Relaxed structures: In3AlO6

One point defect at a time was put into In3AlO6: In vacancy (site 1 of 3); In vacancy (site 2 of 3); In vacancy (site 3 of 3). The perfect cell has 40 atoms. Its lattice was held, and the atoms relaxed.

A neutral In vacancy (site 1 of 3) in In3AlO6 (R3), 40-atom cell, spin-polarized, relaxed in PBE (Quantum ESPRESSO):
{"group": "R3", "cell": {"a": 10.762, "c": 14.234}, "sites": [["Al", "3a", 0, 0, 0.6494], ["Al", "9b", 0.1619, 0.3336, 0.982], ["In", "3a", 0, 0, 0.1698], ["In", "3a", 0, 0, 0.8631], ["In", "9b", 0.0008, 0.4992, 0.141], ["In", "9b", 0.1651, 0.8299, 0.6916], ["In", "9b", 0.1673, 0.3364, 0.2014], ["O", "9b", 0.0014, 0.6894, 0.9173], ["O", "9b", 0.0231, 0.1661, 0.5824], ["O", "9b", 0.0256, 0.3387, 0.0744], ["O", "9b", 0.0305, 0.8443, 0.0786], ["O", "9b", 0.1425, 0.6992, 0.0767], ["O", "9b", 0.1439, 0.1373, 0.7414], ["O", "9b", 0.1496, 0.4812, 0.5848], ["O", "9b", 0.1757, 0.4877, 0.9149]]}

A neutral In vacancy (site 2 of 3) in In3AlO6 (R3), 40-atom cell, spin-polarized, relaxed in PBE (Quantum ESPRESSO):
{"group": "R3", "cell": {"a": 10.762, "c": 14.234}, "sites": [["Al", "3a", 0, 0, 0.65], ["Al", "9b", 0.0021, 0.5014, 0.6498], ["In", "3a", 0, 0, 0.3342], ["In", "3a", 0, 0, 0.8642], ["In", "9b", 0.002, 0.4994, 0.3597], ["In", "9b", 0.0038, 0.5032, 0.1434], ["In", "9b", 0.0093, 0.502, 0.8652], ["O", "9b", 0.0172, 0.1661, 0.5855], ["O", "9b", 0.019, 0.6678, 0.5817], ["O", "9b", 0.0264, 0.3376, 0.0811], ["O", "9b", 0.0332, 0.8235, 0.0754], ["O", "9b", 0.1444, 0.1366, 0.744], ["O", "9b", 0.1502, 0.4834, 0.589], ["O", "9b", 0.1616, 0.6892, 0.0726], ["O", "9b", 0.1789, 0.4872, 0.9221]]}

A neutral In vacancy (site 3 of 3) in In3AlO6 (R3), 40-atom cell, spin-polarized, relaxed in PBE (Quantum ESPRESSO):
{"group": "R3", "cell": {"a": 10.762, "c": 14.234}, "sites": [["Al", "3a", 0, 0, 0.6554], ["Al", "9b", 0.1681, 0.8295, 0.9858], ["In", "3a", 0, 0, 0.144], ["In", "3a", 0, 0, 0.3639], ["In", "9b", 0.1676, 0.3376, 0.6915], ["In", "9b", 0.1678, 0.8319, 0.1982], ["In", "9b", 0.1732, 0.8226, 0.4769], ["O", "9b", 0.0028, 0.2072, 0.921], ["O", "9b", 0.004, 0.6906, 0.9165], ["O", "9b", 0.0203, 0.1648, 0.5814], ["O", "9b", 0.0297, 0.342, 0.0794], ["O", "9b", 0.0313, 0.8412, 0.0764], ["O", "9b", 0.1451, 0.1426, 0.733], ["O", "9b", 0.1557, 0.6855, 0.0774], ["O", "9b", 0.1633, 0.017, 0.2534]]}
